Crystal record: PtNiGe (I-4m2)

The starting structure is that of Pt2Si (I4/mmm), with half of the Pt replaced by Ni and Si replaced by Ge in one ordered arrangement.

How was it computed?
Structure relaxed by PBE in the program GPAW. Relaxed separately: the machine-learned potential SevenNet-l3i5.

Computing times, on virtual CPUs of a shared server
Method | k-points | One run
PBE (GPAW) | 13×13×13 | 2.1 min on 2 CPUs
r2SCAN (VASP) | 13×13×13 | not given
SevenNet-l3i5 | n/a | under 1 s on 1 CPU
One run is the wall time to compute the 3-atom cell from scratch, at fixed geometry with those k-points, plus any analysis of its bands, orbitals and charges, which differs between methods.

The density of states is a broadened average over interpolated bands, and can be 20% or more from the value at the Fermi level itself. The properties listed below are for a state with no moment on Ni. The Fermi velocity is from interpolated bands, which at times puts it 10 to 20% too low.

What does the calculation predict?
Formation energy (eV/atom): PBE gives −0.293, SevenNet-l3i5 gives −0.289
Volume per atom (Å³): PBE gives 15.48, SevenNet-l3i5 gives 15.50
Density of states at E_F (states/eV per atom): PBE gives 0.33
Mean Fermi velocity (10⁵ m/s): PBE gives 8.2

It has no band gap in PBE, and the states at the Fermi level are mainly Ni d and Pt d.

What is known of its stability?
At 0 K, SevenNet-l3i5 finds it unstable against strain.

Where are the atoms?
The crystal is tetragonal (I-4m2). Its primitive cell in extended XYZ format, in Å:
3
Lattice="-1.9344 1.9344 3.1032 1.9344 -1.9344 3.1032 1.9344 1.9344 -3.1032" pbc="T T T"
Ni 1.934 0 1.552
Ge 0 0 0
Pt 0 1.934 1.552